Relaxed structures: Sc3Cu2Zn

In Sc3Cu2Zn, every Sc atom was replaced by Ti or Hf. Each began in the structure of Sc3Cu2Zn, and the atoms and the lattice relaxed within its symmetry.

Ti3Cu2Zn (P4/mmm), spin-polarized, relaxed in PBEsol:
{"group": "P4/mmm", "cell": {"a": 3.032, "c": 9.355}, "sites": [["Cu", "2h", 0.5, 0.5, 0.1683], ["Ti", "1a", 0, 0, 0], ["Ti", "2g", 0, 0, 0.3265], ["Zn", "1d", 0.5, 0.5, 0.5]]}

Ti3Cu2Zn (P4/mmm), spin-polarized, relaxed in HSE06 (doubtful):
{"group": "P4/mmm", "cell": {"a": 3.084, "c": 9.494}, "sites": [["Cu", "2h", 0.5, 0.5, 0.1634], ["Ti", "1a", 0, 0, 0], ["Ti", "2g", 0, 0, 0.3228], ["Zn", "1d", 0.5, 0.5, 0.5]]}

Hf3Cu2Zn (P4/mmm), spin-polarized, relaxed in PBEsol:
{"group": "P4/mmm", "cell": {"a": 3.191, "c": 9.814}, "sites": [["Cu", "2h", 0.5, 0.5, 0.1655], ["Hf", "1a", 0, 0, 0], ["Hf", "2g", 0, 0, 0.3272], ["Zn", "1d", 0.5, 0.5, 0.5]]}

Hf3Cu2Zn (P4/mmm), spin-polarized, relaxed in HSE06:
{"group": "P4/mmm", "cell": {"a": 3.259, "c": 9.846}, "sites": [["Cu", "2h", 0.5, 0.5, 0.1681], ["Hf", "1a", 0, 0, 0], ["Hf", "2g", 0, 0, 0.327], ["Zn", "1d", 0.5, 0.5, 0.5]]}

Ti3Cu2Zn (P4/mmm), held on the lattice of Sc3Cu2Zn, spin-polarized, relaxed in r2SCAN:
{"group": "P4/mmm", "cell": {"a": 3.268, "c": 9.808}, "sites": [["Cu", "2h", 0.5, 0.5, 0.1591], ["Ti", "1a", 0, 0, 0], ["Ti", "2g", 0, 0, 0.3191], ["Zn", "1d", 0.5, 0.5, 0.5]]}

Ti3Cu2Zn (P4/mmm), held on the lattice of Sc3Cu2Zn, spin-polarized, relaxed in PBEsol:
{"group": "P4/mmm", "cell": {"a": 3.236, "c": 9.745}, "sites": [["Cu", "2h", 0.5, 0.5, 0.1715], ["Ti", "1a", 0, 0, 0], ["Ti", "2g", 0, 0, 0.3235], ["Zn", "1d", 0.5, 0.5, 0.5]]}

Ti3Cu2Zn (P4/mmm), held on the lattice of Sc3Cu2Zn, spin-polarized, relaxed in HSE06:
{"group": "P4/mmm", "cell": {"a": 3.289, "c": 9.936}, "sites": [["Cu", "2h", 0.5, 0.5, 0.163], ["Ti", "1a", 0, 0, 0], ["Ti", "2g", 0, 0, 0.3192], ["Zn", "1d", 0.5, 0.5, 0.5]]}
